Relaxed structures: LaNiCuSi2

Films of LaNiCuSi2 with (100) faces were cut to different thicknesses. Each has the bulk's composition, and bare surfaces. The in-plane lattice was held at the bulk's, and all atoms relaxed.

LaNiCuSi2 (I-4m2), relaxed in r2SCAN:
{"group": "I-4m2", "cell": {"a": 4.135, "c": 9.717}, "sites": [["Cu", "2d", 0, 0.5, 0.75], ["La", "2a", 0, 0, 0], ["Ni", "2c", 0, 0.5, 0.25], ["Si", "4e", 0, 0, 0.3709]]}

LaNiCuSi2 (I-4m2), relaxed in PBEsol:
{"group": "I-4m2", "cell": {"a": 4.098, "c": 9.647}, "sites": [["Cu", "2d", 0, 0.5, 0.75], ["La", "2a", 0, 0, 0], ["Ni", "2c", 0, 0.5, 0.25], ["Si", "4e", 0, 0, 0.3715]]}

LaNiCuSi2 (I-4m2), relaxed in r2SCAN+SOC:
{"group": "I-4m2", "cell": {"a": 4.134, "c": 9.719}, "sites": [["Cu", "2d", 0, 0.5, 0.75], ["La", "2a", 0, 0, 0], ["Ni", "2c", 0, 0.5, 0.25], ["Si", "4e", 0, 0, 0.3709]]}

The (100) surface of LaNiCuSi2 (I-4m2), 4.1 Å film, relaxed in r2SCAN:
10
Lattice="4.135 0 0 0 9.7178 0 0 0 15.049" pbc="T T F"
Si 2.067 8.651 6.271
Cu 0 7.5 6.427
La 2.067 4.625 6.512
Si 2.067 1.299 6.689
Ni 0 2.219 7.176
Ni 2.067 7.078 7.873
Si 0 6.158 8.36
La 0 9.484 8.537
Cu 2.067 2.641 8.622
Si 0 3.792 8.778

The (100) surface of LaNiCuSi2 (I-4m2), 4.1 Å film, relaxed in PBEsol:
10
Lattice="4.0978 0 0 0 9.6472 0 0 0 15.049" pbc="T T F"
Si 2.049 8.563 6.269
Cu 0 7.41 6.453
Si 2.049 1.294 6.624
La 2.049 4.637 6.555
Ni 0 2.214 7.123
Ni 2.049 7.037 7.926
Si 0 6.118 8.425
La 0 9.46 8.494
Cu 2.049 2.586 8.596
Si 0 3.74 8.78

The (100) surface of LaNiCuSi2 (I-4m2), 4.1 Å film, relaxed in r2SCAN+SOC:
10
Lattice="4.1344 0 0 0 9.7188 0 0 0 15.049" pbc="T T F"
Si 2.067 8.651 6.271
Cu 0 7.499 6.429
La 2.067 4.627 6.514
Si 2.067 1.3 6.684
Ni 0 2.221 7.172
Ni 2.067 7.08 7.877
Si 0 6.159 8.365
La 0 9.486 8.535
Cu 2.067 2.64 8.62
Si 0 3.791 8.778

The (100) surface of LaNiCuSi2 (I-4m2), 6.1 Å film, relaxed in r2SCAN:
15
Lattice="4.135 0 0 0 9.7178 0 0 0 17.098" pbc="T T F"
Si 2.067 1.295 6.383
La 2.067 4.759 6.468
Si 2.067 8.503 6.532
Ni 0 2.305 6.736
Cu 0 7.41 6.715
La 0 0.088 8.549
Cu 2.067 2.475 8.549
Si 0 3.647 8.549
Si 0 6.026 8.549
Ni 2.067 7.241 8.549
Ni 0 2.305 10.361
Cu 0 7.41 10.383
La 2.067 4.759 10.63
Si 2.067 8.503 10.566
Si 2.067 1.295 10.715

The (100) surface of LaNiCuSi2 (I-4m2), 6.1 Å film, relaxed in PBEsol:
15
Lattice="4.0978 0 0 0 9.6472 0 0 0 17.098" pbc="T T F"
Si 2.049 1.288 6.395
La 2.049 4.731 6.49
Si 2.049 8.446 6.554
Ni 0 2.296 6.738
Cu 0 7.345 6.714
La 0 0.085 8.549
Cu 2.049 2.45 8.549
Si 0 3.622 8.549
Si 0 5.979 8.549
Ni 2.049 7.182 8.549
Ni 0 2.296 10.359
Cu 0 7.345 10.384
Si 2.049 8.446 10.544
La 2.049 4.731 10.608
Si 2.049 1.288 10.703

The (100) surface of LaNiCuSi2 (I-4m2), 6.1 Å film, relaxed in r2SCAN+SOC:
15
Lattice="4.1344 0 0 0 9.7188 0 0 0 17.098" pbc="T T F"
Si 2.067 1.295 6.384
La 2.067 4.761 6.468
Si 2.067 8.503 6.53
Ni 0 2.306 6.736
Cu 0 7.41 6.714
La 0 0.087 8.549
Cu 2.067 2.474 8.549
Si 0 3.648 8.549
Si 0 6.027 8.549
Ni 2.067 7.244 8.549
Ni 0 2.306 10.362
Cu 0 7.41 10.384
La 2.067 4.761 10.63
Si 2.067 8.503 10.568
Si 2.067 1.295 10.714

The (100) surface of LaNiCuSi2 (I-4m2), 8.2 Å film, relaxed in r2SCAN:
20
Lattice="4.135 0 0 0 9.7178 0 0 0 19.147" pbc="T T F"
Si 2.067 1.348 6.392
Si 2.067 8.559 6.448
La 2.067 4.62 6.481
Cu 0 7.451 6.657
Ni 0 2.349 6.795
Ni 2.067 7.243 8.406
La 0 0.074 8.519
Si 0 6.037 8.481
Cu 2.067 2.444 8.607
Si 0 3.604 8.686
Cu 0 7.303 10.539
Si 2.067 8.463 10.461
La 2.067 4.933 10.628
Si 2.067 1.178 10.666
Ni 0 2.384 10.741
Ni 2.067 7.208 12.352
Cu 2.067 2.592 12.49
Si 0 3.7 12.699
La 0 9.479 12.666
Si 0 6.207 12.755

The (100) surface of LaNiCuSi2 (I-4m2), 8.2 Å film, relaxed in PBEsol:
20
Lattice="4.0978 0 0 0 9.6472 0 0 0 19.147" pbc="T T F"
Si 2.049 1.342 6.415
La 2.049 4.606 6.51
Si 2.049 8.486 6.471
Cu 0 7.369 6.663
Ni 0 2.351 6.807
Ni 2.049 7.184 8.426
La 0 0.071 8.513
Si 0 5.992 8.506
Cu 2.049 2.426 8.612
Si 0 3.585 8.708
Si 2.049 8.409 10.439
Cu 0 7.25 10.535
Si 2.049 1.168 10.641
La 2.049 4.894 10.634
Ni 0 2.361 10.721
Ni 2.049 7.174 12.34
Cu 2.049 2.546 12.484
La 0 9.43 12.637
Si 0 3.662 12.676
Si 0 6.166 12.732

The (100) surface of LaNiCuSi2 (I-4m2), 8.2 Å film, relaxed in r2SCAN+SOC:
20
Lattice="4.1344 0 0 0 9.7188 0 0 0 19.147" pbc="T T F"
Si 2.067 1.346 6.39
Si 2.067 8.56 6.446
La 2.067 4.622 6.482
Cu 0 7.451 6.657
Ni 0 2.348 6.795
Ni 2.067 7.245 8.406
La 0 0.074 8.519
Si 0 6.039 8.481
Cu 2.067 2.444 8.606
Si 0 3.605 8.685
Cu 0 7.303 10.541
Si 2.067 8.465 10.462
La 2.067 4.933 10.627
Si 2.067 1.18 10.666
Ni 0 2.386 10.741
Ni 2.067 7.207 12.352
Cu 2.067 2.592 12.49
Si 0 3.701 12.701
La 0 9.482 12.665
Si 0 6.205 12.757
